Relaxed structures: ZrSiO4

In ZrSiO4, every Zr atom was replaced by Ti, Sn or Hf. Each began in the structure of ZrSiO4, and the atoms and the lattice relaxed within its symmetry.

TiSiO4 (I41/a), held on the lattice of ZrSiO4, relaxed in r2SCAN (our DFT code):
{"group": "I4_1/a", "origin": 2, "cell": {"a": 4.739, "c": 10.535}, "sites": [["O", "16f", 0.1801, 0.4856, 0.804], ["Si", "4a", 0, 0.25, 0.125], ["Ti", "4b", 0, 0.25, 0.625]]}

TiSiO4 (I41/a), held on the lattice of ZrSiO4, relaxed in PBEsol (VASP):
{"group": "I4_1/a", "origin": 2, "cell": {"a": 4.739, "c": 10.464}, "sites": [["O", "16f", 0.18, 0.4843, 0.8021], ["Si", "4a", 0, 0.25, 0.125], ["Ti", "4b", 0, 0.25, 0.625]]}
